Crystal record: SrPd2CdAl (I-4m2)

SrPd2CdAl was built from SrPt2GaAl (I-4m2) by replacing Pt by Pd, then replacing Ga by Cd.

Structure relaxed by r2SCAN in our DFT code. Relaxed separately: the hybrid HSE06 (our DFT code), PBEsol (our DFT code) and the machine-learned potential PET-OMat-S.

Computing times, on virtual CPUs of a shared AMD EPYC server
Method | k-points | One run
r2SCAN (our DFT code) | 9×9×9 | 64 s on 1 CPU
r2SCAN (VASP) | 9×9×9 | not given
PBEsol (our DFT code) | 9×9×9 | 39 s on 1 CPU
rSCAN (VASP) | 9×9×9 | not given
TM (VASP) | 9×9×9 | not given
HSE06 (our DFT code) | 7×7×7 | 67 s on 4 CPUs
PET-OMat-S | n/a | under 1 s on 1 CPU
One run is the wall time to compute the 5-atom cell from scratch, at fixed geometry with those k-points, plus any analysis of its bands, orbitals and charges, which differs between methods.

HSE06 tends to make a metal's bands too wide and its moments too large, so a GGA is often nearer to measurement. The density of states is a broadened average over interpolated bands, and can be 20% or more from the value at the Fermi level itself.

data_SrPd2CdAl
_symmetry_space_group_name_H-M 'I-4m2'
_symmetry_Int_Tables_number 119
_cell_length_a 4.324
_cell_length_b 4.324
_cell_length_c 11.538
_cell_angle_alpha 90
_cell_angle_beta 90
_cell_angle_gamma 90
loop_
_atom_site_label
_atom_site_fract_x
_atom_site_fract_y
_atom_site_fract_z
Al1 0 0.5 0.25
Cd1 0.5 0 0.25
Sr1 0 0 0
Pd1 0 0 0.3824

Property | r2SCAN | HSE06 | PBEsol | PET-OMat-S
Formation energy (eV/atom) | −0.578 | −0.637 | −0.532 | −0.552
Volume per atom (Å³) | 21.57 | 21.90 | 20.99 | 22.20
Bulk modulus (GPa) | 75 | 70 | 78 | 67
Density of states at E_F (states/eV per atom) | 0.42 | 0.37 | 0.44 | n/a
Shear modulus (GPa) | 20 | n/a | 21 | 15
Debye temperature from elasticity (K) | 209 | n/a | 209 | 183
Highest phonon at Γ (cm⁻¹) | n/a | 209 | 218 | 197

It has no band gap in r2SCAN. It has none in HSE06 either.

At 0 K, PBEsol finds no imaginary vibration at the zone centre.